Relaxed structures: LaAlO3

In LaAlO3, one La atom in 8 was replaced by Na, V or Nb. All runs used one cell of 40 atoms, in which the atoms and the lattice relaxed.

Na substituting for La in LaAlO3 (R-3c), 1 in 8, relaxed in PBEsol:
{"group": "R32", "cell": {"a": 10.673, "c": 13.035}, "sites": [["Al", "6c", 0, 0, 0.2473], ["Al", "18f", 0.0035, 0.5015, 0.7492], ["La", "3b", 0, 0, 0.5], ["La", "9d", 0, 0.501, 0], ["La", "9e", 0, 0.4999, 0.5], ["Na", "3a", 0, 0, 0], ["O", "9d", 0, 0.264, 0], ["O", "9d", 0, 0.7532, 0], ["O", "9e", 0, 0.2396, 0.5], ["O", "9e", 0, 0.7414, 0.5], ["O", "18f", 0.0743, 0.9082, 0.666], ["O", "18f", 0.0753, 0.1705, 0.1705]]}

V substituting for La in LaAlO3 (R-3c), 1 in 8, spin-polarized, relaxed in PBEsol (doubtful: the result may have an error that comes from the set-up or the analysis):
40
Lattice="-0.0252 6.1679 4.3922 -5.3485 -3.0589 4.3876 5.3041 -3.0623 4.3307" pbc="T T T"
O 0.142 1.257 1.462
Al -2.651 -1.474 2.228
Al -0.035 3.021 2.242
V 0.232 -0.52 2.593
O 2.181 0.08 3.127
O -1.156 -1.863 3.344
O -3.926 -2.252 3.42
Al -0.021 -2.992 4.376
Al -2.674 1.546 4.396
Al 2.563 1.521 4.363
O 3.96 0.517 5.257
O -1.443 -3.686 5.447
La -0.09 2.946 5.438
O 1.219 5.137 5.385
La 2.617 -1.493 5.48
La -2.659 -1.444 5.481
O -4.06 0.704 5.472
O -1.412 0.682 5.457
O -1.324 5.392 5.492
O 0.164 -1.601 5.643
O 1.349 0.875 5.627
O -2.607 3.016 5.701
Al -0.047 0.029 6.541
O 2.422 -2.904 7.486
La -0.001 -2.979 7.637
O -1.411 -0.824 7.635
La 2.611 1.562 7.648
O -0.263 1.663 7.614
O 1.278 3.89 7.617
O 3.864 -0.577 7.681
La -2.728 1.532 7.67
O -1.342 -5.074 7.798
O 1.24 -0.557 7.829
O -4.035 -0.455 7.865
O 1.276 2.188 9.726
La -0.03 0.033 9.801
O -2.466 -0.033 9.981
Al -2.677 1.573 10.945
O -0.215 -1.333 11.818
Al -0.075 0.07 13.07

Nb substituting for La in LaAlO3 (R-3c), 1 in 8, spin-polarized, relaxed in PBEsol (doubtful: the result may have an error that comes from the set-up or the analysis):
{"group": "R3", "cell": {"a": 10.687, "c": 13.055}, "sites": [["Al", "3a", 0, 0, 0.0009], ["Al", "3a", 0, 0, 0.5056], ["Al", "9b", 0.0026, 0.5004, 0.9984], ["Al", "9b", 0.1679, 0.3387, 0.8332], ["La", "3a", 0, 0, 0.7516], ["La", "9b", 0.009, 0.504, 0.7508], ["La", "9b", 0.1674, 0.3379, 0.583], ["Nb", "3a", 0, 0, 0.289], ["O", "9b", 0.0034, 0.2786, 0.2464], ["O", "9b", 0.0513, 0.1582, 0.4115], ["O", "9b", 0.0618, 0.6707, 0.419], ["O", "9b", 0.0662, 0.8981, 0.9142], ["O", "9b", 0.1031, 0.4361, 0.4146], ["O", "9b", 0.124, 0.6699, 0.9191], ["O", "9b", 0.1681, 0.1102, 0.5827], ["O", "9b", 0.1712, 0.0694, 0.076]]}
